Relaxed structures: ScAlN2

In ScAlN2, every Al atom was replaced by B or Ga. Each began in the structure of ScAlN2, and the atoms and the lattice relaxed within its symmetry.

ScBN2 (P4/mmm), unstable to distortion according to a learned potential, relaxed in PBE (Quantum ESPRESSO):
{"group": "P4/mmm", "cell": {"a": 2.977, "c": 4.223}, "sites": [["B", "1b", 0, 0, 0.5], ["N", "1a", 0, 0, 0], ["N", "1d", 0.5, 0.5, 0.5], ["Sc", "1c", 0.5, 0.5, 0]]}

ScGaN2 (P4/mmm), held on the lattice of ScAlN2, relaxed in PBE (Quantum ESPRESSO):
{"group": "P4/mmm", "cell": {"a": 3.058, "c": 4.343}, "sites": [["Ga", "1b", 0, 0, 0.5], ["N", "1a", 0, 0, 0], ["N", "1d", 0.5, 0.5, 0.5], ["Sc", "1c", 0.5, 0.5, 0]]}
